PdCu4Al4Sn (Cm)

The starting structure is that of AlCu (C2/m), with 1/5 of the Cu replaced by Pd and 1/5 of the Al replaced by Sn in one ordered arrangement.

The geometry is from PBEsol (GPAW, 550 eV cutoff) under symmetry constraints. Values from the machine-learned potential PET-OMat-S follow a separate relaxation.

Computing times, on virtual CPUs of a shared server
Method | k-points | One run
PBEsol (GPAW) | 8×8×8 | 3.9 min on 8 CPUs
PET-OMat-S | n/a | under 1 s on 1 CPU
One run is the wall time to compute the 10-atom cell from scratch, at fixed geometry with those k-points, plus any analysis of its bands, orbitals and charges, which differs between methods.

The density of states is a broadened average over interpolated bands, and can be 20% or more from the value at the Fermi level itself. The k-mesh alone can make changes of about 3% in the density of states, so its trend here is hardly resolved. A review of the runs doubts the density of states from PBEsol (GPAW), as the k-mesh, or the interpolation on it, may be too coarse.

The crystal is monoclinic (Cm). Its primitive cell in extended XYZ format, in Å:
10
Lattice="-1.3293 3.9392 0 2.7391 -1.2696 5.7843 6.504 0.0008 -0.0002" pbc="T T T"
Al 4.02 1.356 2.796
Al 6.627 0.042 2.716
Al 1.353 2.65 3.146
Al 7.079 0.195 5.723
Cu 6.465 -0.012 0.092
Cu 2.126 0.717 1.487
Cu 4.793 -0.577 4.305
Cu 3.092 3.237 1.38
Pd 5.819 1.964 4.349
Sn 0.744 2.445 0.034

Method | Formation energy (eV/atom) | Volume per atom (Å³) | Bulk modulus (GPa) | Density of states at E_F (states/eV per atom)
PBEsol | −0.294 | 14.82 | n/a | 0.24
PET-OMat-S | −0.272 | 15.29 | 104 | n/a

It has no band gap in PBEsol.

At 0 K, PET-OMat-S finds no imaginary vibration in a supercell of 80 atoms.